Relaxed structures: CaRh2Al2

Films of CaRh2Al2 with (100) faces were cut to different thicknesses. Each has the bulk's composition, and bare surfaces. Indices refer to the conventional cell of the ordered crystal (P4/nmm). The in-plane lattice was held at the bulk's, and all atoms relaxed.

CaRh2Al2 (P4/nmm), relaxed in PBEsol (VASP):
{"group": "P4/nmm", "origin": 2, "cell": {"a": 4.254, "c": 9.815}, "sites": [["Al", "2b", 0.25, 0.75, 0.5], ["Al", "2c", 0.25, 0.25, 0.1204], ["Ca", "2c", 0.25, 0.25, 0.7629], ["Rh", "2a", 0.25, 0.75, 0], ["Rh", "2c", 0.25, 0.25, 0.3718]]}

The (100) surface of CaRh2Al2 (P4/nmm), 4.3 Å film, relaxed in r2SCAN (VASP):
10
Lattice="4.28 0 0 0 9.8276 0 0 0 15.1272" pbc="T T F"
Ca 0 8.161 5.87
Rh 2.14 0.522 6.745
Al 2.14 3.341 6.666
Al 0 1.631 6.915
Rh 2.14 5.848 7.505
Rh 0 3.98 7.622
Al 2.14 8.197 8.213
Rh 0 9.305 8.383
Al 0 6.487 8.462
Ca 2.14 1.667 9.257

The (100) surface of CaRh2Al2 (P4/nmm), 4.3 Å film, relaxed in PBEsol (VASP):
10
Lattice="4.2543 0 0 0 9.8148 0 0 0 15.1272" pbc="T T F"
Ca 0 8.114 5.913
Al 2.127 3.35 6.635
Rh 2.127 0.507 6.76
Al 0 1.634 6.899
Rh 2.127 5.825 7.516
Rh 0 3.99 7.611
Al 2.127 8.18 8.228
Rh 0 9.308 8.368
Al 0 6.465 8.493
Ca 2.127 1.701 9.215

The (100) surface of CaRh2Al2 (P4/nmm), 6.4 Å film, relaxed in r2SCAN (VASP):
15
Lattice="4.28 0 0 0 9.8276 0 0 0 17.2544" pbc="T T F"
Al 0 1.213 6.46
Rh 0 3.688 6.47
Rh 2.14 0.08 6.591
Al 2.14 4.806 6.616
Ca 0 7.527 6.587
Ca 2.14 2.273 8.627
Al 0 4.786 8.627
Rh 2.14 6.201 8.627
Al 2.14 8.68 8.627
Rh 0 9.82 8.627
Al 2.14 4.806 10.639
Rh 2.14 0.08 10.664
Ca 0 7.527 10.668
Al 0 1.213 10.795
Rh 0 3.688 10.784

The (100) surface of CaRh2Al2 (P4/nmm), 6.4 Å film, relaxed in PBEsol (VASP):
15
Lattice="4.2543 0 0 0 9.8148 0 0 0 17.2544" pbc="T T F"
Al 0 1.217 6.457
Rh 0 3.678 6.486
Rh 2.127 0.074 6.613
Al 2.127 4.802 6.6
Ca 0 7.531 6.613
Ca 2.127 2.274 8.627
Al 0 4.787 8.627
Rh 2.127 6.184 8.627
Al 2.127 8.642 8.627
Rh 0 9.81 8.627
Rh 2.127 0.074 10.641
Ca 0 7.531 10.641
Al 2.127 4.802 10.654
Al 0 1.217 10.797
Rh 0 3.678 10.768

The (100) surface of CaRh2Al2 (P4/nmm), 8.5 Å film, relaxed in r2SCAN (VASP):
20
Lattice="4.28 0 0 0 9.8276 0 0 0 19.3817" pbc="T T F"
Al 0 1.243 6.459
Rh 0 3.696 6.543
Rh 2.14 0.103 6.583
Al 2.14 4.767 6.559
Ca 0 7.558 6.555
Rh 2.14 6.177 8.536
Rh 0 0.012 8.62
Al 2.14 8.67 8.605
Ca 2.14 2.311 8.65
Al 0 4.865 8.655
Al 2.14 4.962 10.726
Ca 0 7.517 10.731
Al 0 1.158 10.776
Rh 0 3.65 10.846
Rh 2.14 9.815 10.762
Ca 2.14 2.269 12.827
Al 0 5.06 12.823
Rh 2.14 6.131 12.839
Rh 0 9.724 12.799
Al 2.14 8.585 12.923

The (100) surface of CaRh2Al2 (P4/nmm), 8.5 Å film, relaxed in PBEsol (VASP):
20
Lattice="4.2543 0 0 0 9.8148 0 0 0 19.3817" pbc="T T F"
Al 0 1.209 6.449
Al 2.127 4.727 6.513
Rh 2.127 0.051 6.619
Rh 0 3.651 6.595
Ca 0 7.535 6.59
Rh 2.127 6.144 8.493
Ca 2.127 2.299 8.631
Al 2.127 8.616 8.646
Rh 0 9.812 8.622
Al 0 4.848 8.687
Al 0 1.199 10.736
Al 2.127 4.967 10.695
Rh 2.127 0.002 10.76
Ca 0 7.516 10.751
Rh 0 3.67 10.889
Ca 2.127 2.279 12.792
Rh 2.127 6.164 12.787
Rh 0 9.764 12.763
Al 0 5.088 12.869
Al 2.127 8.606 12.933
